Tetragonal Se3MoO12 from first principles

Se3MoO12 was derived from W3MoO12 (P4; itself made from WO3 by substitution) by replacing W by Se.

How was it computed?
The DFT code relaxed the cell in PBEsol, with the DFT code's soft PAW datasets, plane waves to 420 eV, Gaussian smearing of 0.02 eV. That geometry also served for the hybrid HSE06. A copy was also relaxed with r2SCAN.

Computing times, on virtual CPUs of a shared Intel Xeon (Granite Rapids) server
Method | k-points | One run
PBEsol | 5×5×3 | 63 s on 1 CPU
r2SCAN | 5×5×3 | 49 s on 1 CPU
HSE06 | 3×3×2 | 3.1 min on 2 CPUs
One run is the wall time to compute the 16-atom cell from scratch, at fixed geometry with those k-points, plus any analysis of its bands, orbitals and charges, which differs between methods.

The cell's proportions changed by 24% as it relaxed. A machine-learned potential finds that this structure, once disturbed, distorts and gains at least 165 meV per atom.

Where are the atoms?
data_Se3MoO12
_symmetry_space_group_name_H-M 'P4'
_symmetry_Int_Tables_number 75
_cell_length_a 4.859
_cell_length_b 4.859
_cell_length_c 9.128
_cell_angle_alpha 90
_cell_angle_beta 90
_cell_angle_gamma 90
loop_
_atom_site_label
_atom_site_fract_x
_atom_site_fract_y
_atom_site_fract_z
O1 0.2016 0.3212 0.7584
O2 0.3129 0.1767 0.2436
O3 0 0 0.0066
O4 0.5 0.5 0.4653
O5 0 0 0.5302
O6 0.5 0.5 0.99
Mo1 0 0 0.7133
Se1 0 0 0.1815
Se2 0.5 0.5 0.2907
Se3 0.5 0.5 0.8145

Mo has 5 O at 1.67 to 1.89 Å; Se has 5 O at 1.59 to 1.87 Å.

What does the calculation predict?
Property | Method and value
Band gap (eV) | PBEsol gives 0.10, HSE06 gives 1.02, r2SCAN gives 0.28
Formation energy (eV/atom) | PBEsol gives −0.627, r2SCAN gives −0.583
Volume per atom (Å³) | PBEsol gives 13.47, r2SCAN gives 13.21

The machine-learned potential MACE-MPA-0 has no result, as it relaxes the crystal to another structure.